MgZnSc4O8 (F-43m)

MgZnSc4O8 was modelled from MgZnGa4O8 (F-43m; itself made from MgAl2O4 by substitution) by replacing Ga by Sc.

The geometry is from PBEsol (Quantum ESPRESSO, 50 Ry cutoff) under symmetry constraints. Values from the machine-learned potential SevenNet-0+D3(BJ) follow a separate relaxation.

Computing times, on virtual CPUs of a shared server
Method | k-points | One run
PBEsol (Quantum ESPRESSO) | 5×5×5 | 3.7 min on 2 CPUs
SevenNet-0+D3(BJ) | n/a | under 1 s on 1 CPU
One run is the wall time to compute the 14-atom cell from scratch, at fixed geometry with those k-points, plus any analysis of its bands, orbitals and charges, which differs between methods.

Property | Method and value
Band gap (eV) | PBEsol gives 3.61
Formation energy (eV/atom) | PBEsol gives −3.186, SevenNet-0+D3(BJ) gives −3.200
Volume per atom (Å³) | PBEsol gives 11.79, SevenNet-0+D3(BJ) gives 11.99
Bulk modulus (GPa) | SevenNet-0+D3(BJ) gives 146
Harmonic-mean electron mass (m_e) | PBEsol gives 0.561
Harmonic-mean hole mass (m_e) | PBEsol gives 1.07

In PBEsol the gap is direct; the valence edge is mainly O p; the conduction edge is mainly Sc d and Zn s.

At 0 K, SevenNet-0+D3(BJ) finds no imaginary vibration at the zone centre.

The crystal is cubic (F-43m). Its primitive cell in fractional coordinates:
a, b, c = 6.157, 6.157, 6.157 Å; α, β, γ = 60°, 60°, 60°
O 0.3663 0.9011 0.3663
O 0.8843 0.8843 0.3471
O 0.3471 0.8843 0.8843
O 0.8843 0.8843 0.8843
O 0.9011 0.3663 0.3663
O 0.3663 0.3663 0.3663
O 0.8843 0.3471 0.8843
O 0.3663 0.3663 0.9011
Mg 0.75 0.75 0.75
Zn 0.5 0.5 0.5
Sc 0.1246 0.1246 0.6263
Sc 0.1246 0.6263 0.1246
Sc 0.1246 0.1246 0.1246
Sc 0.6263 0.1246 0.1246